Relaxed structures: Ga2SeS

In Ga2SeS, one S atom in 7 was replaced by Sb or Te. All runs used one cell of 28 atoms, in which the atoms and the lattice relaxed.

Sb substituting for S in Ga2SeS (R3m), 1 in 7, relaxed in PBE+D3(BJ) (GPAW):
{"group": "R3", "cell": {"a": 9.912, "c": 23.213}, "sites": [["Ga", "3a", 0, 0, 0.8618], ["Ga", "3a", 0, 0, 0.9674], ["Ga", "9b", 0.0518, 0.8089, 0.6298], ["Ga", "9b", 0.0524, 0.8039, 0.5232], ["Ga", "9b", 0.1395, 0.4308, 0.8598], ["Ga", "9b", 0.1406, 0.4277, 0.9654], ["S", "9b", 0.0393, 0.8087, 0.1489], ["S", "9b", 0.1434, 0.4377, 0.4819], ["Sb", "3a", 0, 0, 0.4662], ["Se", "3a", 0, 0, 0.679], ["Se", "9b", 0.0464, 0.8078, 0.3493], ["Se", "9b", 0.1414, 0.4277, 0.6848]]}

Te substituting for S in Ga2SeS (R3m), 1 in 7, relaxed in PBE+D3(BJ) (GPAW):
{"group": "R3", "cell": {"a": 9.861, "c": 23.79}, "sites": [["Ga", "3a", 0, 0, 0.8617], ["Ga", "3a", 0, 0, 0.9652], ["Ga", "9b", 0.0516, 0.8088, 0.6296], ["Ga", "9b", 0.053, 0.8002, 0.5268], ["Ga", "9b", 0.1404, 0.4301, 0.8607], ["Ga", "9b", 0.1415, 0.4281, 0.9639], ["S", "9b", 0.0417, 0.809, 0.1497], ["S", "9b", 0.1433, 0.4352, 0.4825], ["Se", "3a", 0, 0, 0.678], ["Se", "9b", 0.0472, 0.8075, 0.3473], ["Se", "9b", 0.1417, 0.4287, 0.6826], ["Te", "3a", 0, 0, 0.47]]}
